Relaxed structures: InGaO3

Films of InGaO3 with (0001) faces were cut to different thicknesses. Each has the bulk's composition, and bare surfaces. The in-plane lattice was held at the bulk's, and all atoms relaxed.

InGaO3 (R-3), relaxed in LDA (VASP):
{"group": "R-3", "cell": {"a": 5.196, "c": 13.98}, "sites": [["Ga", "6c", 0, 0, 0.3507], ["In", "6c", 0, 0, 0.1376], ["O", "18f", 0.0233, 0.6424, 0.9216]]}

The (0001) surface of InGaO3 (R-3), 4.7 Å film, relaxed in LDA (VASP):
10
Lattice="5.1955 0 0 -2.5978 4.4994 0 0 0 16.8485" pbc="T T F"
In 2.598 1.5 6.912
O -0.65 1.5 7.323
O 1.624 3.186 7.323
O -0.974 4.313 7.323
Ga 0 0 8.424
Ga 0 3 8.424
O 0.65 1.5 9.525
O -1.624 3.186 9.525
O 0.974 4.313 9.525
In 2.598 1.5 9.936

The (0001) surface of InGaO3 (R-3), 9.3 Å film, relaxed in LDA (VASP):
20
Lattice="5.1955 0 0 -2.5978 4.4994 0 0 0 21.5084" pbc="T T F"
In 2.598 1.5 7.16
O -0.62 1.447 7.271
O 1.655 3.239 7.271
O -1.035 4.313 7.271
Ga 0 3 8.156
Ga 0 0 8.457
O 0.744 1.579 9.463
O -1.602 3.066 9.463
O 0.858 4.354 9.463
In 2.598 1.5 10.471
In 0 3 11.038
O 1.74 0.145 12.045
O 4.2 1.434 12.045
O 1.854 2.92 12.045
Ga 0 0 13.052
Ga 2.598 1.5 13.352
O 3.633 0.187 14.237
O 0.943 1.26 14.237
O 3.217 3.053 14.237
In 0 3 14.348

The (0001) surface of InGaO3 (R-3), 14.0 Å film, relaxed in LDA (VASP):
30
Lattice="5.1955 0 0 -2.5978 4.4994 0 0 0 26.1683" pbc="T T F"
In 2.598 1.5 7.099
O -0.625 1.451 7.272
O 1.653 3.233 7.272
O -1.029 4.315 7.272
Ga 0 3 8.184
Ga 0 0 8.456
O 0.712 1.58 9.474
O -1.585 3.092 9.474
O 0.873 4.326 9.474
In 2.598 1.5 10.395
In 0 3 11.108
O 1.737 0.201 11.992
O 4.153 1.404 11.992
O 1.903 2.895 11.992
Ga 0 0 12.822
Ga 2.598 1.5 13.346
O 3.64 0.096 14.177
O 0.861 1.299 14.177
O 3.292 3.104 14.177
In 0 3 15.06
In 0 0 15.773
O -0.873 1.673 16.694
O 1.585 2.907 16.694
O -0.712 4.419 16.694
Ga 2.598 1.5 17.713
Ga 0 3 17.984
O 3.222 0.048 18.896
O 1.029 1.685 18.896
O 3.542 2.766 18.896
In 0 0 19.069

The (0001) surface of InGaO3 (R-3), 18.6 Å film, relaxed in LDA (VASP):
40
Lattice="5.1955 0 0 -2.5978 4.4994 0 0 0 30.8282" pbc="T T F"
In 2.598 1.5 7.101
O -0.624 1.451 7.269
O 1.653 3.233 7.269
O -1.029 4.314 7.269
Ga 0 3 8.18
Ga 0 0 8.453
O 0.714 1.58 9.471
O -1.586 3.091 9.471
O 0.872 4.328 9.471
In 2.598 1.5 10.398
In 0 3 11.101
O 1.738 0.197 11.994
O 4.156 1.407 11.994
O 1.899 2.896 11.994
Ga 0 0 12.839
Ga 2.598 1.5 13.342
O 3.651 0.113 14.184
O 0.87 1.281 14.184
O 3.272 3.106 14.184
In 0 3 14.999
In 0 0 15.829
O -0.87 1.719 16.644
O 1.544 2.887 16.644
O -0.674 4.393 16.644
Ga 2.598 1.5 17.486
Ga 0 3 17.99
O 3.296 0.103 18.834
O 1.039 1.593 18.834
O 3.458 2.803 18.834
In 0 0 19.727
In 2.598 1.5 20.43
O -0.714 1.419 21.357
O 1.726 3.171 21.357
O -1.012 4.408 21.357
Ga 0 3 22.375
Ga 0 0 22.648
O 0.624 1.548 23.559
O -1.569 3.185 23.559
O 0.945 4.266 23.559
In 2.598 1.5 23.728
